Relaxed structures: TiPN3

In TiPN3, one P atom in 8 was replaced by Si or Ge. All runs used one cell of 40 atoms, in which the atoms and the lattice relaxed.

TiPN3 (C2/c), relaxed in PBEsol (GPAW):
{"group": "C2/c", "cell": {"a": 9.347, "b": 8.63, "c": 4.963, "beta": 101.46}, "sites": [["N", "8f", 0.1196, 0.2645, 0.1298], ["N", "8f", 0.1197, 0.0942, 0.6379], ["N", "8f", 0.1442, 0.4335, 0.5944], ["P", "8f", 0.1997, 0.4129, 0.2948], ["Ti", "4e", 0, 0.1022, 0.25], ["Ti", "4e", 0, 0.2823, 0.75]]}

Si substituting for P in TiPN3 (C2/c), 1 in 8, relaxed in PBEsol (GPAW) (doubtful: the cells may differ in a second way, such as a distortion that only some of them made, so their differences needn't come from the stated change):
40
Lattice="3.6914 -4.3341 4.9018 3.6852 4.3315 4.9041 -5.6502 4.3381 4.8587" pbc="T T T"
Ti -0.187 0.872 1.162
N 0.49 0.803 3.134
P 2.117 0.766 3.449
Ti -0.772 2.433 3.62
N 2.689 2.043 4.281
N -2.192 3.744 4.322
N 2.434 -0.572 4.422
N -0.002 2.318 5.53
N -4.744 3.52 5.524
N -0.001 -0.828 5.569
P 1.622 -0.749 5.883
Si -3.039 3.569 5.856
Ti -1.187 0.886 6.095
Ti 3.423 1.938 6.08
P 0.583 3.593 6.347
N 2.225 -2.02 6.697
N -2.434 2.222 6.741
N 2.19 3.525 6.704
N 1.935 0.601 6.824
N -2.704 4.945 6.886
N 4.44 -0.578 7.834
N -0.228 3.758 7.814
N -0.477 0.819 8.012
N 4.183 2.028 7.995
N -0.482 6.364 7.984
P 1.155 0.74 8.306
Ti -1.741 2.472 8.492
Ti 2.999 3.466 8.539
P 4.761 0.745 8.81
P 0.1 5.079 8.792
N 1.729 2.02 9.144
N 1.718 5.136 9.121
N 6.373 0.81 9.159
N 3.95 0.586 10.28
N -0.718 4.909 10.251
N -0.957 2.293 10.435
Ti 2.414 1.88 10.979
P -0.391 3.591 11.233
N 1.227 3.524 11.566
Ti 2.027 3.459 13.422

Ge substituting for P in TiPN3 (C2/c), 1 in 8, relaxed in PBEsol (GPAW) (doubtful: the cells may differ in a second way, such as a distortion that only some of them made, so their differences needn't come from the stated change):
40
Lattice="3.7113 -4.3521 4.9232 3.6952 4.3406 4.9251 -5.6692 4.358 4.8727" pbc="T T T"
Ti -0.212 0.885 1.158
N 0.498 0.785 3.142
P 2.126 0.768 3.472
Ti -0.764 2.416 3.623
N -2.146 3.741 4.239
N 2.678 2.054 4.307
N 2.453 -0.574 4.437
N -4.843 3.538 5.535
N 0.009 -0.831 5.588
N -0.02 2.341 5.552
P 1.636 -0.753 5.893
Ge -3.036 3.57 5.866
Ti -1.164 0.87 6.113
Ti 3.421 1.906 6.089
P 0.569 3.614 6.371
N 2.244 -2.015 6.72
N 2.172 3.527 6.748
N 1.936 0.614 6.82
N -2.419 2.155 6.829
N -2.679 5.032 6.946
N -0.239 3.782 7.845
N 4.46 -0.577 7.867
N 4.199 2.031 8.029
N -0.485 6.399 8.037
N -0.461 0.813 8.054
P 1.176 0.745 8.311
Ti -1.703 2.465 8.543
Ti 3.017 3.469 8.538
P 4.772 0.745 8.849
P 0.099 5.103 8.829
N 6.384 0.807 9.212
N 1.747 2.001 9.188
N 1.719 5.15 9.166
N 3.964 0.591 10.327
N -0.721 4.924 10.292
N -0.95 2.296 10.497
Ti 2.439 1.925 11.017
P -0.386 3.607 11.283
N 1.235 3.545 11.607
Ti 2.019 3.464 13.477
